Relaxed structures: Sr2InVO6

Shear strain was applied to Sr2InVO6 between [110] and [001]. The strain is the decrease of the right angle between them, in hundredths of a radian. Only the atoms relaxed in the strained cells.

Sr2InVO6 (Fm-3m), +0.75% shear strain between [110] and [001], relaxed in r2SCAN (VASP):
{"group": "C2/m", "cell": {"a": 9.731, "b": 5.638, "c": 5.638, "beta": 124.98}, "sites": [["In", "2a", 0, 0, 0], ["O", "4i", 0.2345, 0.5, 0.7338], ["O", "8j", 0.0004, 0.2655, 0.2659], ["Sr", "4i", 0.25, 0, 0.7489], ["V", "2d", 0, 0.5, 0.5]]}

Sr2InVO6 (Fm-3m), +0.75% shear strain between [110] and [001], relaxed in PBEsol (VASP):
{"group": "C2/m", "cell": {"a": 9.702, "b": 5.621, "c": 5.621, "beta": 124.98}, "sites": [["In", "2a", 0, 0, 0], ["O", "4i", 0.2346, 0.5, 0.7337], ["O", "8j", 0.0005, 0.2654, 0.2659], ["Sr", "4i", 0.25, 0, 0.7486], ["V", "2d", 0, 0.5, 0.5]]}

Sr2InVO6 (Fm-3m), +1.5% shear strain between [110] and [001], relaxed in r2SCAN (VASP):
{"group": "C2/m", "cell": {"a": 9.696, "b": 5.638, "c": 5.638, "beta": 124.69}, "sites": [["In", "2a", 0, 0, 0], ["O", "4i", 0.2345, 0.5, 0.7329], ["O", "8j", 0.0008, 0.2654, 0.2663], ["Sr", "4i", 0.2499, 0, 0.7476], ["V", "2d", 0, 0.5, 0.5]]}

Sr2InVO6 (Fm-3m), +1.5% shear strain between [110] and [001], relaxed in PBEsol (VASP):
{"group": "C2/m", "cell": {"a": 9.667, "b": 5.621, "c": 5.621, "beta": 124.69}, "sites": [["In", "2a", 0, 0, 0], ["O", "4i", 0.2346, 0.5, 0.7327], ["O", "8j", 0.0009, 0.2654, 0.2664], ["Sr", "4i", 0.2498, 0, 0.7471], ["V", "2d", 0, 0.5, 0.5]]}

Sr2InVO6 (Fm-3m), +2.25% shear strain between [110] and [001], relaxed in r2SCAN (VASP):
{"group": "C2/m", "cell": {"a": 9.662, "b": 5.638, "c": 5.638, "beta": 124.4}, "sites": [["In", "2a", 0, 0, 0], ["O", "4i", 0.2345, 0.5, 0.732], ["O", "8j", 0.0012, 0.2654, 0.2667], ["Sr", "4i", 0.2497, 0, 0.7464], ["V", "2d", 0, 0.5, 0.5]]}

Sr2InVO6 (Fm-3m), +2.25% shear strain between [110] and [001], relaxed in PBEsol (VASP):
{"group": "C2/m", "cell": {"a": 9.633, "b": 5.621, "c": 5.621, "beta": 124.4}, "sites": [["In", "2a", 0, 0, 0], ["O", "4i", 0.2346, 0.5, 0.7317], ["O", "8j", 0.0014, 0.2653, 0.2668], ["Sr", "4i", 0.2496, 0, 0.7456], ["V", "2d", 0, 0.5, 0.5]]}
